Relaxed structures: Ta3VO10

In Ta3VO10, every O atom was replaced by S or Se. Each began in the structure of Ta3VO10, and the atoms and the lattice relaxed within its symmetry.

Ta3VO10 (Amm2), relaxed in r2SCAN (VASP):
{"group": "Amm2", "cell": {"a": 7.011, "b": 7.035, "c": 9.271}, "sites": [["O", "2a", 0, 0, 0.9936], ["O", "2b", 0.5, 0, 0.5144], ["O", "4c", 0.2163, 0, 0.3168], ["O", "4c", 0.2876, 0, 0.7966], ["O", "4d", 0, 0.2208, 0.6821], ["O", "4e", 0.5, 0.2249, 0.2004], ["Ta", "2a", 0, 0, 0.2018], ["Ta", "2a", 0, 0, 0.7909], ["Ta", "2b", 0.5, 0, 0.3052], ["V", "2b", 0.5, 0, 0.7024]]}

Ta3VO10 (Amm2), relaxed in WC (SIESTA):
{"group": "Amm2", "cell": {"a": 6.986, "b": 7.008, "c": 9.271}, "sites": [["O", "2a", 0, 0, 0.9939], ["O", "2b", 0.5, 0, 0.5136], ["O", "4c", 0.216, 0, 0.3175], ["O", "4c", 0.2872, 0, 0.7977], ["O", "4d", 0, 0.2206, 0.6812], ["O", "4e", 0.5, 0.2248, 0.1996], ["Ta", "2a", 0, 0, 0.2018], ["Ta", "2a", 0, 0, 0.7912], ["Ta", "2b", 0.5, 0, 0.3052], ["V", "2b", 0.5, 0, 0.7022]]}

Ta3VS10 (Amm2), unstable to distortion according to a learned potential, relaxed in WC (SIESTA):
{"group": "Amm2", "cell": {"a": 8.216, "b": 8.24, "c": 11.235}, "sites": [["S", "2a", 0, 0, 0.9966], ["S", "2b", 0.5, 0, 0.5074], ["S", "4c", 0.2074, 0, 0.3447], ["S", "4c", 0.2948, 0, 0.8218], ["S", "4d", 0, 0.2132, 0.6618], ["S", "4e", 0.5, 0.2102, 0.1682], ["Ta", "2a", 0, 0, 0.2128], ["Ta", "2a", 0, 0, 0.7912], ["Ta", "2b", 0.5, 0, 0.2953], ["V", "2b", 0.5, 0, 0.7036]]}

Ta3VSe10 (Amm2), unstable to distortion according to a learned potential, relaxed in WC (SIESTA):
{"group": "Amm2", "cell": {"a": 8.663, "b": 8.687, "c": 11.885}, "sites": [["Se", "2a", 0, 0, 0.997], ["Se", "2b", 0.5, 0, 0.5066], ["Se", "4c", 0.2058, 0, 0.3437], ["Se", "4c", 0.2952, 0, 0.8238], ["Se", "4d", 0, 0.211, 0.6615], ["Se", "4e", 0.5, 0.209, 0.1678], ["Ta", "2a", 0, 0, 0.2108], ["Ta", "2a", 0, 0, 0.7921], ["Ta", "2b", 0.5, 0, 0.2962], ["V", "2b", 0.5, 0, 0.7036]]}
